Cubic SrPdAu4 from first principles

The starting structure is a calculated one from the Alexandria database (agm001185446).

Method
We optimised the atoms and lattice with plane-wave r2SCAN in our DFT code, keeping the symmetry. For comparison we relaxed it with PBEsol (our DFT code), the machine-learned potential SevenNet-0 and MS0 (VASP).

Computing times, on virtual CPUs of a shared AMD EPYC server
Method | k-points | One run
r2SCAN (our DFT code) | 8×8×8 | 56 s on 1 CPU
r2SCAN (VASP) | 8×8×8 | not given
PBEsol (our DFT code) | 8×8×8 | 32 s on 1 CPU
MS0 (VASP) | 8×8×8 | not given
LAK (VASP) | 8×8×8 | not given
HSE06 (VASP) | 8×8×8 | not given
HISS+SOC (our DFT code) | 8×8×8 | 4.1 min on 16 CPUs
SevenNet-0 | n/a | under 1 s on 1 CPU
One run is the wall time to compute the 6-atom cell from scratch, at fixed geometry with those k-points, plus any analysis of its bands, orbitals and charges, which differs between methods. HSE06 (VASP) takes its exact exchange from every second k-point along each axis.

MS0 is the first meta-GGA “made simple”. The density of states is a broadened average over interpolated bands, and can be 20% or more from the value at the Fermi level itself.

Properties
Property | Method and value
Formation energy (eV/atom) | r2SCAN gives −0.440, PBEsol gives −0.381, SevenNet-0 gives −0.418, MS0 gives −0.434
Volume per atom (Å³) | r2SCAN gives 20.06, PBEsol gives 19.44, SevenNet-0 gives 20.86, MS0 gives 19.44
Bulk modulus (GPa) | PBEsol gives 119
Density of states at E_F (states/eV per atom) | r2SCAN gives 0.19, PBEsol gives 0.20, MS0 gives 0.20
Shear modulus (GPa) | PBEsol gives 36
Debye temperature from elasticity (K) | PBEsol gives 200
Highest phonon at Γ (cm⁻¹) | PBEsol gives 220, SevenNet-0 gives 186

It has no band gap in r2SCAN. It has none in HSE06 or HISS+SOC either.

Stability
At 0 K, PBEsol finds no imaginary vibration at the zone centre, though SevenNet-0 finds a vibration that is very soft or unstable.

Structure
The crystal is cubic (F-43m). Its primitive cell in extended XYZ format, in Å:
6
Lattice="0 3.9188 3.9188 3.9188 0 3.9188 3.9188 3.9188 0" pbc="T T T"
Sr 0 0 0
Pd 5.878 5.878 5.878
Au 4.894 2.944 4.894
Au 4.894 4.894 2.944
Au 2.944 2.944 2.944
Au 2.944 4.894 4.894